Li2AgAl3O6 (C2/m)

This crystal was modelled from Li2CuAl3O6 (C2/m; itself made from LiAlO2 by substitution) by replacing Cu by Ag.

How was it computed?
Structure relaxed by PBE in the program VASP. Relaxed separately: the machine-learned potential SevenNet-l3i5.

Computing times, on virtual CPUs of a shared server
Method | k-points | One run
PBE (VASP) | 8×8×8 | 2.5 min on 2 CPUs
SevenNet-l3i5 | n/a | 1.6 s on 1 CPU
One run is the wall time to compute the 12-atom cell from scratch, at fixed geometry with those k-points, plus any analysis of its bands, orbitals and charges, which differs between methods.

The cell's proportions changed by 27% as it relaxed.

Where are the atoms?
Monoclinic, C2/m (No. 12), with a = 10.657 Å, b = 2.874 Å, c = 8.522 Å, β = 119.3°
Li 4i (0.3266, 0, 0.159)
O 4i (0.0212, 0, 0.233), 4i (0.2963, 0, 0.416), 4i (0.6459, 0, 0.087)
Al 4i (0.6641, 0, 0.328), 2a (0, 0, 0)
Ag 2c (0, 0, 1/2)

Li has 6 O at 2.23 to 2.37 Å; Al has 6 O at 1.89 to 2.01 Å; Ag has 6 O at 2.39 to 2.40 Å.

What does the calculation predict?
Property | PBE | SevenNet-l3i5
Band gap (eV) | 2.41 | n/a
Formation energy (eV/atom) | −2.347 | −2.343
Volume per atom (Å³) | 9.48 | 9.51
Bulk modulus (GPa) | n/a | 134
Harmonic-mean electron mass (m_e) | 0.452 | n/a

In PBE the gap is indirect; the valence edge is mainly Ag d and O p.

What is known of its stability?
At 0 K, SevenNet-l3i5 finds no imaginary vibration in a supercell of 24 atoms.